Sn3Si2Ge11 (Pm)

Sn3Si2Ge11 was derived from Sn5Ge11 (Pm; itself made from Ge by substitution) by replacing 40% of the Sn by Si in an ordered pattern.

Method
The geometry is from r2SCAN (VASP, 500 eV cutoff) under symmetry constraints. Values from the machine-learned potential SevenNet-l3i5 follow a separate relaxation.

Computing times, on virtual CPUs of a shared server
Method | k-points | One run
r2SCAN (VASP) | 3×6×2 | not given
r2SCAN (GPAW) | 3×6×2 | 3.3 min on 8 CPUs
r2SCAN+rVV10 (VASP) | 3×6×2 | not given
HSE06 (VASP) | 2×3×1 | not given
SevenNet-l3i5 | n/a | under 1 s on 1 CPU
One run is the wall time to compute the 16-atom cell from scratch, at fixed geometry with those k-points, plus any analysis of its bands, orbitals and charges, which differs between methods.

A review of the runs doubts the band gap from HSE06 (VASP), as the step to a band edge, which was taken from another method's bands, may not hold here.

Structure
Monoclinic, Pm (No. 6), with a = 7.113 Å, b = 4.108 Å, c = 13.490 Å, β = 90.0°
Ge 1a (0.999, 0, 0.4095), 1a (0.998, 0, 0.5922), 1a (0.335, 0, 0.3523), 1b (0.168, 1/2, 0.6484), 1b (0.180, 1/2, 0.8311), 1a (0.338, 0, 0.1691), 1b (0.501, 1/2, 0.4104), 1b (0.500, 1/2, 0.5917), 1b (0.504, 1/2, 0.8935), 1b (0.832, 1/2, 0.3507), 1a (0.664, 0, 0.6525)
Sn 1a (0.996, 0, 0.8977), 1a (0.997, 0, 0.1043), 1b (0.504, 1/2, 0.0921)
Si 1a (0.654, 0, 0.8330), 1b (0.830, 1/2, 0.1718)

Properties
Property | r2SCAN | SevenNet-l3i5
Formation energy (eV/atom) | 0.071 | 0.049
Volume per atom (Å³) | 24.64 | 25.46
Bulk modulus (GPa) | n/a | 58

It has no band gap in r2SCAN.

Stability
At 0 K, SevenNet-l3i5 finds no imaginary vibration in a supercell of 32 atoms. In r2SCAN it is unstable against its elements.